Relaxed structures: Ta4NbVN6

Hydrostatic pressure was applied to Ta4NbVN6. The atoms and the lattice relaxed at each pressure.

Ta4NbVN6 (P-6), at 2.5 GPa, relaxed in r2SCAN (VASP):
{"group": "P-6", "cell": {"a": 5.159, "c": 5.733}, "sites": [["N", "6l", 0.0587, 0.332, 0.2543], ["Nb", "1a", 0, 0, 0], ["Ta", "1c", "1/3", "2/3", 0], ["Ta", "1d", "1/3", "2/3", 0.5], ["Ta", "2i", "2/3", "1/3", 0.2491], ["V", "1b", 0, 0, 0.5]]}

Ta4NbVN6 (P-6), at 2.5 GPa, relaxed in PBEsol (VASP):
{"group": "P-6", "cell": {"a": 5.13, "c": 5.696}, "sites": [["N", "6l", 0.0595, 0.3305, 0.2547], ["Nb", "1a", 0, 0, 0], ["Ta", "1c", "1/3", "2/3", 0], ["Ta", "1d", "1/3", "2/3", 0.5], ["Ta", "2i", "2/3", "1/3", 0.2496], ["V", "1b", 0, 0, 0.5]]}

Ta4NbVN6 (P-6), at 5 GPa, relaxed in r2SCAN (VASP):
{"group": "P-6", "cell": {"a": 5.145, "c": 5.72}, "sites": [["N", "6l", 0.0589, 0.3318, 0.2544], ["Nb", "1a", 0, 0, 0], ["Ta", "1c", "1/3", "2/3", 0], ["Ta", "1d", "1/3", "2/3", 0.5], ["Ta", "2i", "2/3", "1/3", 0.2491], ["V", "1b", 0, 0, 0.5]]}

Ta4NbVN6 (P-6), at 5 GPa, relaxed in PBEsol (VASP):
{"group": "P-6", "cell": {"a": 5.116, "c": 5.683}, "sites": [["N", "6l", 0.0598, 0.3303, 0.2548], ["Nb", "1a", 0, 0, 0], ["Ta", "1c", "1/3", "2/3", 0], ["Ta", "1d", "1/3", "2/3", 0.5], ["Ta", "2i", "2/3", "1/3", 0.2497], ["V", "1b", 0, 0, 0.5]]}

Ta4NbVN6 (P-6), at 7.5 GPa, relaxed in r2SCAN (VASP):
{"group": "P-6", "cell": {"a": 5.132, "c": 5.707}, "sites": [["N", "6l", 0.0592, 0.3315, 0.2545], ["Nb", "1a", 0, 0, 0], ["Ta", "1c", "1/3", "2/3", 0], ["Ta", "1d", "1/3", "2/3", 0.5], ["Ta", "2i", "2/3", "1/3", 0.2492], ["V", "1b", 0, 0, 0.5]]}

Ta4NbVN6 (P-6), at 7.5 GPa, relaxed in PBEsol (VASP):
{"group": "P-6", "cell": {"a": 5.103, "c": 5.67}, "sites": [["N", "6l", 0.0601, 0.3301, 0.2549], ["Nb", "1a", 0, 0, 0], ["Ta", "1c", "1/3", "2/3", 0], ["Ta", "1d", "1/3", "2/3", 0.5], ["Ta", "2i", "2/3", "1/3", 0.2497], ["V", "1b", 0, 0, 0.5]]}
